Crystal record: Nd3Ni2Al2Ge (Cmcm)

The starting structure is that of Tm3Ru2Ge3 (Cmcm), with Tm replaced by Nd, Ru replaced by Ni, and the Ge on one of its sites replaced by Al.

VASP relaxed the atoms and the lattice in PBE, with PBE PAW potentials (Al, Ni_pv, Ge_d, Nd_3), a 520 eV cutoff, Gaussian smearing of 0.1 eV and 7×7×2 k-points along the computed cell's own vectors. The spins are collinear and spin–orbit coupling is left out, so no moment has an orbital part. An atom's moment is the part within a sphere round it, so the atoms' moments needn't add up to the cell's.

Computing times, on virtual CPUs of a shared Intel Xeon server
Method | k-points | Work | Runs | Total CPU time
PBE (VASP) | 7×7×2 | 1 cell of 16 atoms, relaxed | 4 | 4.1 h
A total includes any relaxation, mostly from another method's geometry, and further runs for band edges, spin states, other properties or references, whose cells and meshes can differ.

The 4f electrons of Nd are frozen in the core, as in Nd³⁺, so no computed moment includes theirs. By Hund's rules the free ion has 3.27 μB, from spin and orbit together, and a crystal's field can lower that. The PBE formation energy is against the pure elements, each relaxed by the same method, and has no fitted corrections. In a test on known compounds, such values lay typically 0.05 eV per atom from measured enthalpies, and over 0.18 in one case of ten. It doesn't show whether the crystal is stable against other compounds.

The crystal is orthorhombic, Cmcm (No. 63), with a = 4.208 Å, b = 10.834 Å, c = 15.024 Å. These and the sites are of the conventional cell, and the computed one has 16 atoms.

Element | Site | Position | Spin moment in PBE, without the 4f electrons of Nd (μB)
Al | 8f | 0, 0.3329, 0.0341 | 0.00
Ni | 8f | 0, 0.2235, 0.6118 | 0.00
Ge | 4c | 0, 0.6389, 1/4 | 0.00
Nd | 8f | 0, 0.0605, 0.1106 | 0.00
Nd | 4c | 0, 0.3428, 1/4 | 0.00

Net spin moment of the 16-atom cell, without the 4f electrons of Nd: PBE gives 0.00 μB
Formation energy: PBE gives −0.585 eV/atom
Volume: PBE gives 21.40 Å³ per atom

In PBE the state given has no atom with a moment of 0.1 μB or more, and no gap or one of under 0.1 eV. Its spins started with sizes of 1.5 μB on Ni. The crystal was first relaxed from a start with parallel spins, and two other patterns of signs were then tried at that geometry. Both ended with much the same moments as the first. An order that wasn't tried may lie lower. The relaxation kept the symmetry of the atoms and their starting spins. Any distortions of under 0.02 Å were then averaged out.